Crystal record: Ni6PSn2 (P-62m)

Ni6PSn2 was modelled from Ti6BSi2 (P-62m) by replacing Ti by Ni, then replacing Si by Sn, then replacing B by P.

The geometry is from PBE (our DFT code, 420 eV cutoff) under symmetry constraints. Values from the machine-learned potential MACE-MPA-0 and LDA (VASP) follow a separate relaxation.

Computing times, on virtual CPUs of a shared Intel Xeon (Granite Rapids) server
Method | k-points | One run
PBE (our DFT code) | 6×6×11 | 2 min on 1 CPU
LDA (VASP) | 6×6×11 | not given
r2SCAN (VASP) | 6×6×11 | not given
MACE-MPA-0 | n/a | under 1 s on 1 CPU
One run is the wall time to compute the 9-atom cell from scratch, at fixed geometry with those k-points, plus any analysis of its bands, orbitals and charges, which differs between methods.

The density of states is a broadened average over interpolated bands, and can be 20% or more from the value at the Fermi level itself. The properties listed below are for a state with no moment on Ni. The formation energy's elemental references include orthorhombic P.

The crystal is hexagonal, P-62m (No. 189), with a = 6.518 Å, c = 3.301 Å. Its sites are P 1a (0, 0, 0); Sn 2d (1/3, 2/3, 1/2); Ni 3g (0, 0.2343, 1/2), 3f (0, 0.6434, 0).

Property | PBE | MACE-MPA-0 | LDA
Formation energy (eV/atom) | −0.280 | −0.265 | −0.361
Volume per atom (Å³) | 13.50 | 13.36 | 12.57
Bulk modulus (GPa) | 143 | 139 | n/a
Density of states at E_F (states/eV per atom) | 0.26 | n/a | 0.24
Shear modulus (GPa) | 43 | 26 | n/a
Highest phonon at Γ (cm⁻¹) | 397 | 414 | n/a

It has no band gap in PBE, and the states at the Fermi level are mainly Ni d.

At 0 K, PBE finds no imaginary vibration at the zone centre.